Tetragonal Sc3Pd2Ag from first principles

Sc3Pd2Ag was built from Sc3Pd2Cu (P4/mmm) by replacing Cu by Ag.

We optimised the atoms and lattice with plane-wave r2SCAN in our DFT code, keeping the symmetry. For comparison we relaxed it with the hybrid HSE06 (our DFT code), PBEsol (our DFT code) and the machine-learned potential MACE-MPA-0.

Computing times, on virtual CPUs of a shared AMD EPYC server
Method | k-points | One run
r2SCAN (our DFT code) | 12×12×4 | 55 s on 1 CPU
r2SCAN (VASP) | 12×12×4 | not given
PBEsol (our DFT code) | 12×12×4 | 37 s on 1 CPU
r2SCAN+rVV10 (our DFT code) | 12×12×4 | 30 s on 1 CPU
HSE06 (our DFT code) | 10×10×3 | 39 s on 4 CPUs
HSE03 (our DFT code) | 10×10×3 | 38 s on 4 CPUs
MACE-MPA-0 | n/a | under 1 s on 1 CPU
PBEsol+DMFT (w2dynamics) | 12×12×4 | not given
One run is the wall time to compute the 6-atom cell from scratch, at fixed geometry with those k-points, plus any analysis of its bands, orbitals and charges, which differs between methods. DMFT's k-points and times are for primitive cells, which can have fewer atoms, and one run covers its bands and all the iterations of its loop.

HSE06 tends to make a metal's bands too wide and its moments too large, so a GGA is often nearer to measurement. The density of states is a broadened average over interpolated bands, and can be 20% or more from the value at the Fermi level itself.

{"space_group": "P4/mmm (No. 123)", "abc_angstrom": [3.325, 3.325, 10.07], "angles": [90, 90, 90], "sites": [["Sc", "1a", 0, 0, 0], ["Sc", "2g", 0, 0, 0.321], ["Ag", "1d", 0.5, 0.5, 0.5], ["Pd", "2h", 0.5, 0.5, 0.1618]]}

Property | Method and value
Formation energy (eV/atom) | r2SCAN gives −0.717, HSE06 gives −0.800, PBEsol gives −0.699, MACE-MPA-0 gives −0.695
Volume per atom (Å³) | r2SCAN gives 18.55, HSE06 gives 18.75, PBEsol gives 18.07, MACE-MPA-0 gives 18.93
Bulk modulus (GPa) | HSE06 gives 103, PBEsol gives 111, MACE-MPA-0 gives 85
Density of states at E_F (states/eV per atom) | r2SCAN gives 0.66, HSE06 gives 0.51, PBEsol gives 0.76
Highest phonon at Γ (cm⁻¹) | HSE06 gives 263, MACE-MPA-0 gives 192

It has no band gap in r2SCAN. It has none in HSE06 or HSE03 either. Dynamical mean-field theory (PBEsol+DMFT in w2dynamics; U = 5.1 eV and J = 0.7 eV on Pd d) describes the paramagnet at 600 K. Such results depend on U and J. The paramagnet is a Fermi liquid. It has a mass enhancement of 1.0 and no large unscreened d moment.

At 0 K, PBEsol finds no imaginary vibration at the zone centre.